Relaxed structures: RuSeTe

Films of RuSeTe with (100) faces were cut to different thicknesses. Each has the bulk's composition, and bare surfaces. Indices refer to the conventional cell of the ordered crystal (Pmn21). The in-plane lattice was held at the bulk's, and all atoms relaxed.

The (100) surface of RuSeTe (Pmn21), 9.8 Å film, relaxed in PBE (GPAW):
15
Lattice="5.119 0 0 0 6.2425 0 0 0 20.8783" pbc="T T F"
Te 2.78 5.415 6.395
Se 4.9 0.862 6.495
Ru 3.941 3.117 6.784
Ru 1.216 6.219 8.435
Te 2.372 2.279 8.507
Se 0.151 3.969 8.525
Se 4.946 0.792 10.439
Ru 3.894 3.111 10.439
Te 2.711 5.437 10.439
Te 2.372 2.279 12.371
Se 0.151 3.969 12.353
Ru 1.216 6.219 12.443
Ru 3.941 3.117 14.095
Se 4.9 0.862 14.384
Te 2.78 5.415 14.483
